Relaxed structures: HfZr2STe5

Biaxial strain was applied to HfZr2STe5 in the (001) plane. Positive strain is tensile. Indices refer to the conventional cell of the ordered crystal (Cm). The atoms and the rest of the lattice relaxed, so that the only stress is the imposed one.

HfZr2STe5 (Cm), relaxed in rev-vdW-DF2 (Quantum ESPRESSO):
{"group": "Cm", "cell": {"a": 14.934, "b": 3.87, "c": 9.529, "beta": 108.22}, "sites": [["Hf", "2a", 0.4996, 0.5, 0.9875], ["S", "2a", 0.0159, 0.5, 0.8249], ["Te", "2a", 0.1357, 0, 0.5357], ["Te", "2a", 0.2005, 0, 0.1243], ["Te", "2a", 0.297, 0.5, 0.8653], ["Te", "2a", 0.3737, 0.5, 0.466], ["Te", "2a", 0.4671, 0, 0.1957], ["Zr", "2a", 0.1693, 0.5, 0.331], ["Zr", "2a", 0.3413, 0, 0.6696]]}

HfZr2STe5 (Cm), -1% biaxial strain in the (001) plane, relaxed in r2SCAN+D3(BJ) (VASP):
{"group": "Cm", "cell": {"a": 14.87, "b": 3.871, "c": 9.641, "beta": 107.76}, "sites": [["Hf", "2a", 0.4993, 0.5, 0.9882], ["S", "2a", 0.0152, 0.5, 0.8279], ["Te", "2a", 0.1369, 0, 0.5327], ["Te", "2a", 0.1994, 0, 0.1257], ["Te", "2a", 0.2974, 0.5, 0.8628], ["Te", "2a", 0.3733, 0.5, 0.469], ["Te", "2a", 0.4676, 0, 0.1931], ["Zr", "2a", 0.1692, 0.5, 0.3303], ["Zr", "2a", 0.3416, 0, 0.6702]]}

HfZr2STe5 (Cm), -1% biaxial strain in the (001) plane, relaxed in rev-vdW-DF2 (Quantum ESPRESSO):
{"group": "Cm", "cell": {"a": 14.786, "b": 3.832, "c": 9.584, "beta": 108.02}, "sites": [["Hf", "2a", 0.4995, 0.5, 0.9875], ["S", "2a", 0.0173, 0.5, 0.825], ["Te", "2a", 0.1344, 0, 0.5353], ["Te", "2a", 0.2019, 0, 0.1254], ["Te", "2a", 0.2953, 0.5, 0.8644], ["Te", "2a", 0.3751, 0.5, 0.4667], ["Te", "2a", 0.4657, 0, 0.1946], ["Zr", "2a", 0.1693, 0.5, 0.3311], ["Zr", "2a", 0.3415, 0, 0.6699]]}

HfZr2STe5 (Cm), -0.5% biaxial strain in the (001) plane, relaxed in r2SCAN+D3(BJ) (VASP):
{"group": "Cm", "cell": {"a": 14.945, "b": 3.89, "c": 9.614, "beta": 107.85}, "sites": [["Hf", "2a", 0.4993, 0.5, 0.9883], ["S", "2a", 0.0144, 0.5, 0.8279], ["Te", "2a", 0.1375, 0, 0.5328], ["Te", "2a", 0.1987, 0, 0.1251], ["Te", "2a", 0.2983, 0.5, 0.8633], ["Te", "2a", 0.3726, 0.5, 0.4686], ["Te", "2a", 0.4683, 0, 0.1937], ["Zr", "2a", 0.1692, 0.5, 0.3302], ["Zr", "2a", 0.3416, 0, 0.6701]]}

HfZr2STe5 (Cm), -0.5% biaxial strain in the (001) plane, relaxed in rev-vdW-DF2 (Quantum ESPRESSO):
{"group": "Cm", "cell": {"a": 14.861, "b": 3.851, "c": 9.557, "beta": 108.13}, "sites": [["Hf", "2a", 0.4995, 0.5, 0.9875], ["S", "2a", 0.0166, 0.5, 0.825], ["Te", "2a", 0.1351, 0, 0.5355], ["Te", "2a", 0.2012, 0, 0.1249], ["Te", "2a", 0.2961, 0.5, 0.8649], ["Te", "2a", 0.3744, 0.5, 0.4664], ["Te", "2a", 0.4664, 0, 0.1951], ["Zr", "2a", 0.1693, 0.5, 0.331], ["Zr", "2a", 0.3414, 0, 0.6697]]}

HfZr2STe5 (Cm), +0.5% biaxial strain in the (001) plane, relaxed in r2SCAN+D3(BJ) (VASP):
{"group": "Cm", "cell": {"a": 15.095, "b": 3.929, "c": 9.556, "beta": 107.99}, "sites": [["Hf", "2a", 0.4993, 0.5, 0.9882], ["S", "2a", 0.013, 0.5, 0.8277], ["Te", "2a", 0.1389, 0, 0.5333], ["Te", "2a", 0.1971, 0, 0.1238], ["Te", "2a", 0.3001, 0.5, 0.8643], ["Te", "2a", 0.3712, 0.5, 0.4677], ["Te", "2a", 0.4698, 0, 0.195], ["Zr", "2a", 0.1692, 0.5, 0.33], ["Zr", "2a", 0.3415, 0, 0.6699]]}

HfZr2STe5 (Cm), +0.5% biaxial strain in the (001) plane, relaxed in rev-vdW-DF2 (Quantum ESPRESSO):
{"group": "Cm", "cell": {"a": 15.01, "b": 3.89, "c": 9.502, "beta": 108.32}, "sites": [["Hf", "2a", 0.4996, 0.5, 0.9875], ["S", "2a", 0.0151, 0.5, 0.8248], ["Te", "2a", 0.1364, 0, 0.536], ["Te", "2a", 0.1997, 0, 0.1237], ["Te", "2a", 0.2979, 0.5, 0.8658], ["Te", "2a", 0.3729, 0.5, 0.4656], ["Te", "2a", 0.4679, 0, 0.1962], ["Zr", "2a", 0.1693, 0.5, 0.3309], ["Zr", "2a", 0.3412, 0, 0.6695]]}

HfZr2STe5 (Cm), +1% biaxial strain in the (001) plane, relaxed in r2SCAN+D3(BJ) (VASP):
{"group": "Cm", "cell": {"a": 15.17, "b": 3.949, "c": 9.524, "beta": 108.04}, "sites": [["Hf", "2a", 0.4993, 0.5, 0.9882], ["S", "2a", 0.0122, 0.5, 0.8275], ["Te", "2a", 0.1397, 0, 0.5337], ["Te", "2a", 0.1963, 0, 0.123], ["Te", "2a", 0.301, 0.5, 0.8649], ["Te", "2a", 0.3704, 0.5, 0.4671], ["Te", "2a", 0.4706, 0, 0.1958], ["Zr", "2a", 0.1691, 0.5, 0.3299], ["Zr", "2a", 0.3414, 0, 0.6699]]}

HfZr2STe5 (Cm), +1% biaxial strain in the (001) plane, relaxed in rev-vdW-DF2 (Quantum ESPRESSO):
{"group": "Cm", "cell": {"a": 15.085, "b": 3.909, "c": 9.472, "beta": 108.4}, "sites": [["Hf", "2a", 0.0004, 0, 0.0125], ["S", "2a", 0.4856, 0, 0.1753], ["Te", "2a", 0.0314, 0.5, 0.8032], ["Te", "2a", 0.1279, 0, 0.535], ["Te", "2a", 0.2013, 0, 0.1338], ["Te", "2a", 0.3012, 0.5, 0.8769], ["Te", "2a", 0.3629, 0.5, 0.4638], ["Zr", "2a", 0.1588, 0.5, 0.3304], ["Zr", "2a", 0.3306, 0, 0.669]]}

HfZr2STe5 (Cm), +1% biaxial strain in the (001) plane, other dimensions held, relaxed in r2SCAN+D3(BJ) (VASP):
{"group": "Cm", "cell": {"a": 15.17, "b": 3.949, "c": 9.596, "beta": 108.09}, "sites": [["Hf", "2a", 0.499, 0.5, 0.9884], ["S", "2a", 0.0122, 0.5, 0.8289], ["Te", "2a", 0.1398, 0, 0.5321], ["Te", "2a", 0.1964, 0, 0.1241], ["Te", "2a", 0.3007, 0.5, 0.8636], ["Te", "2a", 0.3706, 0.5, 0.4687], ["Te", "2a", 0.4705, 0, 0.1947], ["Zr", "2a", 0.1692, 0.5, 0.3295], ["Zr", "2a", 0.3415, 0, 0.6699]]}

HfZr2STe5 (Cm), +1% biaxial strain in the (001) plane, other dimensions held, relaxed in rev-vdW-DF2 (Quantum ESPRESSO):
{"group": "Cm", "cell": {"a": 15.085, "b": 3.909, "c": 9.539, "beta": 108.4}, "sites": [["Hf", "2a", 0.4994, 0.5, 0.9877], ["S", "2a", 0.0143, 0.5, 0.826], ["Te", "2a", 0.1373, 0, 0.5348], ["Te", "2a", 0.1989, 0, 0.1239], ["Te", "2a", 0.2985, 0.5, 0.865], ["Te", "2a", 0.3723, 0.5, 0.4663], ["Te", "2a", 0.4686, 0, 0.1959], ["Zr", "2a", 0.1695, 0.5, 0.3307], ["Zr", "2a", 0.3413, 0, 0.6697]]}
